Relaxed structures: InAlP2

One point defect at a time was put into InAlP2: Al vacancy (site 3 of 3); In vacancy (site 3 of 3); Cu interstitial. The perfect cell has 24 atoms. Its lattice was held, and the atoms relaxed.

InAlP2 (Pmm2), relaxed in PBEsol:
{"group": "Pmm2", "cell": {"a": 4.01, "b": 4.01, "c": 16.993}, "sites": [["Al", "1a", 0, 0, 0.6584], ["Al", "1d", 0.5, 0.5, 0.1709], ["Al", "1d", 0.5, 0.5, 0.5039], ["In", "1a", 0, 0, 0.0043], ["In", "1a", 0, 0, 0.3374], ["In", "1d", 0.5, 0.5, 0.825], ["P", "1b", 0, 0.5, 0.2469], ["P", "1b", 0, 0.5, 0.5812], ["P", "1b", 0, 0.5, 0.9146], ["P", "1c", 0.5, 0, 0.0949], ["P", "1c", 0.5, 0, 0.4279], ["P", "1c", 0.5, 0, 0.7344]]}

A neutral Al vacancy (site 3 of 3) in InAlP2 (Pmm2), 24-atom cell, relaxed in PBEsol:
23
Lattice="-4.0099 4.0099 0 4.0099 4.0099 0 0 -4.0099 -16.9926" pbc="T T T"
P -2.005 0.017 -15.634
P 2.005 -0.017 -15.634
In -2.005 2.005 -14.068
In 2.005 2.005 -14.099
P -0.008 -2.005 -12.508
P 0.008 2.005 -12.508
Al 0 0 -11.187
Al 0 4.01 -11.187
P -2.005 0.003 -9.846
P 2.005 -0.003 -9.846
Al -2.005 2.005 -8.494
Al 2.005 2.005 -8.503
P 0.009 2.005 -7.184
P -0.009 6.015 -7.184
In 0 0 -5.583
In 0 4.01 -5.583
P -2.005 3.952 -4.037
P 2.005 4.068 -4.037
Al 2.005 2.005 -2.872
P -0.103 2.005 -1.782
P 0.103 6.015 -1.782
In 0 0 -0.228
In 0 4.01 -0.228

A neutral In vacancy (site 3 of 3) in InAlP2 (Pmm2), 24-atom cell, spin-polarized, relaxed in PBEsol:
23
Lattice="-4.0099 4.0099 0 4.0099 4.0099 0 0 -4.0099 -16.9926" pbc="T T T"
P -1.996 0 -15.559
P 1.996 0 -15.559
In -2.005 2.005 -14.016
In 2.005 2.005 -14.016
P 0 -2.009 -12.459
P 0 2.009 -12.459
Al 0 0 -11.147
Al 0 4.01 -11.134
P -1.993 0 -9.821
P 1.993 0 -9.821
Al -2.005 2.005 -8.46
Al 2.005 2.005 -8.46
P 0 2.112 -7.175
P 0 5.908 -7.175
In 0 0 -5.739
P -1.901 4.01 -4.296
P 1.901 4.01 -4.296
Al -2.005 2.005 -3.011
Al 2.005 2.005 -3.011
P 0 1.987 -1.668
P 0 6.032 -1.668
In 0 0 -0.101
In 0 4.01 -0.132

A neutral Cu interstitial in InAlP2 (Pmm2), 24-atom cell, relaxed in PBEsol:
25
Lattice="-4.0099 4.0099 0 4.0099 4.0099 0 0 -4.0099 -16.9926" pbc="T T T"
P -2.082 0 -15.532
P 1.921 0 -15.532
In -2.085 2.005 -14.018
In 1.925 2.005 -14.018
P -0.08 -2.009 -12.505
P -0.08 2.009 -12.505
Al -0.08 0 -11.24
Al -0.08 4.01 -11.229
P -2.081 0 -9.947
P 1.921 0 -9.947
Al -2.085 2.005 -8.665
Al 1.925 2.005 -8.665
P -0.08 2.006 -7.392
P -0.08 6.013 -7.392
In -0.08 0 -5.872
In -0.08 4.01 -5.885
P -2.086 4.01 -4.262
P 1.925 4.01 -4.262
Al -2.085 2.005 -2.959
Al 1.925 2.005 -2.959
Cu -0.08 4.01 -2.954
P -0.08 1.997 -1.652
P -0.08 6.023 -1.652
In -0.08 4.01 -0.034
In 3.93 4.01 -0.036
